Relaxed structures: In3P2As

One point defect at a time was put into In3P2As: P vacancy; P interstitial. The perfect cell has 30 atoms. Its lattice was held, and the atoms relaxed.

A neutral P vacancy in In3P2As (I-4m2), 30-atom cell, relaxed in PBE (VASP):
29
Lattice="-8.54 4.27 0 4.27 8.54 0 6.405 2.135 -9.0384" pbc="T T T"
P -0.032 6.401 -7.603
P 4.27 6.405 -7.573
P 0.032 10.679 -7.603
P 4.266 10.678 -7.601
P 8.544 10.672 -7.601
In -2.155 6.418 -6.088
In 2.119 6.38 -6.098
In 6.421 6.43 -6.098
In 2.155 10.662 -6.088
In 6.405 10.675 -6.067
As -2.135 4.27 -4.53
As 2.24 4.281 -4.469
As 2.201 8.509 -4.5
As 6.3 8.529 -4.469
As -2.201 8.571 -4.5
In 0.034 4.217 -2.992
In -4.304 4.323 -2.992
In 0 8.54 -3.028
In 4.234 8.25 -2.681
In -4.234 8.83 -2.681
P -0.006 2.084 -1.498
P -0.011 6.393 -1.546
P -4.264 6.456 -1.498
P 0.011 10.687 -1.546
In -2.127 2.156 -0.022
In -6.405 6.405 -0.043
In -2.143 6.384 -0.022
In 2.07 6.412 -0.038
In -2.07 10.668 -0.038

A neutral P interstitial in In3P2As (I-4m2), 30-atom cell, spin-polarized, relaxed in PBE (VASP):
31
Lattice="-8.54 4.27 0 4.27 8.54 0 6.405 2.135 -9.0384" pbc="T T T"
In 4.186 4.345 -9.018
In 4.176 8.562 -9.027
P 0.767 10.93 -8.006
P 4.033 6.458 -7.568
P 4.419 10.647 -7.558
P -0.125 6.237 -7.518
P 8.546 10.814 -7.519
P -0.446 9.658 -6.802
In 1.964 6.455 -6.057
In 6.468 10.737 -6.05
In -2.191 6.467 -6.01
In 2.408 10.763 -6.006
In 5.968 6.401 -5.94
As 2.057 4.32 -4.475
As 2.043 8.601 -4.503
As 6.348 8.591 -4.514
As -2.191 4.323 -4.449
As -2.363 8.529 -4.348
In 4.203 8.596 -2.965
In -4.348 4.241 -2.918
In -0.049 4.329 -2.887
In -0.124 8.593 -2.948
In -4.459 8.534 -2.775
P -0.101 2.175 -1.459
P -4.319 10.765 -1.49
P -4.397 6.352 -1.409
P -0.082 6.467 -1.445
P -0.075 10.679 -1.443
In -6.55 6.16 -0.005
In 2.071 6.664 -0.041
In -2.216 10.594 0.001
